Crystal record: TiTaMoRu (F-43m)

This crystal was modelled from TiWMoRu (F-43m; itself made from Nb2WRu by substitution) by replacing W by Ta.

PBEsol: plane-wave DFT (our DFT code), gave the structure
PET-MAD-S 1.6: machine-learned potential, relaxed for itself

Computing times, on virtual CPUs of a shared Intel Xeon (Granite Rapids) server
Method | k-points | One run
PBEsol (our DFT code) | 11×11×11 | 34 s on 1 CPU
r2SCAN (our DFT code) | 11×11×11 | 18 s on 1 CPU
PET-MAD-S 1.6 | n/a | under 1 s on 1 CPU
One run is the wall time to compute the 4-atom cell from scratch, at fixed geometry with those k-points, plus any analysis of its bands, orbitals and charges, which differs between methods.

The plasma energy is the unscreened one, from the bands' slopes on the Fermi surface, which was sampled on a fine grid of its own, and not on the k-mesh. It is not the plasmon's energy, which is shifted by transitions between bands. Among metals that have been measured, Drude fits to optical data mostly come within 10% of such values for simple and noble metals. They are up to about 40% lower for transition metals and their compounds, and lower still for strongly correlated ones. Spin-orbit coupling can matter with Ta: in tests on metals with 5d elements, it lowered the plasma energy by 5% typically and 17% at most. The resistivity is only the part that phonons cause in a perfect, ordered crystal, by the Boltzmann equation with harmonic phonons and no thermal expansion. ABINIT's is scaled to our DFT code's plasma energy. In tests, half of 39 compounds measured 1.2 to 2 times PBEsol's, in part from their defects. A third measured more, carbides often several times as much, and a few somewhat less. Spin-orbit coupling is left out, and can matter with Ta: in tests with Ta, W, Re, Ir and Pt, leaving it out put the resistivity 4 to 36% low.

data_TiTaMoRu
_symmetry_space_group_name_H-M 'F-43m'
_symmetry_Int_Tables_number 216
_cell_length_a 6.248
_cell_length_b 6.248
_cell_length_c 6.248
_cell_angle_alpha 90
_cell_angle_beta 90
_cell_angle_gamma 90
loop_
_atom_site_label
_atom_site_fract_x
_atom_site_fract_y
_atom_site_fract_z
Ti1 0.25 0.25 0.25
Mo1 0.25 0.25 0.75
Ru1 0 0 0.5
Ta1 0 0 0

At 0 K, PBEsol finds no imaginary vibration in a supercell of 108 atoms.

Method | Formation energy (eV/atom) | Volume per atom (Å³) | Resistivity from phonons at 300 K (mean over directions), in μΩ cm | Drude plasma energy (mean over directions), in eV
PBEsol | −0.188 | 15.24 | 9.9 | 5.54
PET-MAD-S 1.6 | −0.184 | 15.59 | n/a | n/a

It has no band gap in PBEsol, and the states at the Fermi level are mainly Ta d, Ti d and Ru d.